Crystal record: BAl3AsSb3 (P3m1)

BAl3AsSb3 was built from GaAl3AsSb3 (P3m1; itself made from AlSb by substitution) by replacing Ga by B.

How was it computed?
We optimised the atoms and lattice with plane-wave r2SCAN in VASP, keeping the symmetry. For comparison we relaxed it with PBEsol (VASP) and the machine-learned potential PET-OMat-S.

Computing times, on virtual CPUs of a shared Intel Xeon server
Method | k-points | One run
r2SCAN (VASP) | 11×11×3 | 4.4 min on 1 CPU
PBEsol (VASP) | 11×11×3 | 2 min on 1 CPU
SCAN+rVV10 (VASP) | 11×11×3 | 3.2 min on 2 CPUs
HSE06 (VASP) | 12×12×4 | 27 min on 16 CPUs
HSE12s (VASP) | 6×6×2 | 6.5 min on 12 CPUs
PET-OMat-S | n/a | under 1 s on 1 CPU
One run is the wall time to compute the 8-atom cell from scratch, at fixed geometry with those k-points, plus any analysis of its bands, orbitals and charges, which differs between methods. HSE06 (VASP) takes its exact exchange from every second k-point along each axis.

A machine-learned potential finds that this structure, once disturbed, distorts and gains at least 86 meV per atom. The density of states is a broadened average over interpolated bands, and can be 20% or more from the value at the Fermi level itself.

What does the calculation predict?
Property | Method and value
Formation energy (eV/atom) | r2SCAN gives 0.100, PBEsol gives 0.215, PET-OMat-S gives 0.176
Volume per atom (Å³) | r2SCAN gives 25.68, PBEsol gives 25.34, PET-OMat-S gives 26.20
Bulk modulus (GPa) | PET-OMat-S gives 54
Density of states at E_F (states/eV per atom) | r2SCAN gives 0.08, PBEsol gives 0.09

It has no band gap in r2SCAN. It has none in HSE06 either.

What is known of its stability?
At 0 K, PET-OMat-S finds it unstable, with imaginary vibration in a supercell of 32 atoms (down to 64i cm⁻¹). In r2SCAN it is unstable against its elements.

Where are the atoms?
data_BAl3AsSb3
_symmetry_space_group_name_H-M 'P3m1'
_symmetry_Int_Tables_number 156
_cell_length_a 4.148
_cell_length_b 4.148
_cell_length_c 13.788
_cell_angle_alpha 90
_cell_angle_beta 90
_cell_angle_gamma 120
loop_
_atom_site_label
_atom_site_fract_x
_atom_site_fract_y
_atom_site_fract_z
Al1 0.3333 0.6667 0.2545
Al2 0 0 0.9871
Al3 0 0 0.5221
B1 0.3333 0.6667 0.7459
As1 0 0 0.7012
Sb1 0.3333 0.6667 0.4469
Sb2 0 0 0.1798
Sb3 0.3333 0.6667 0.9126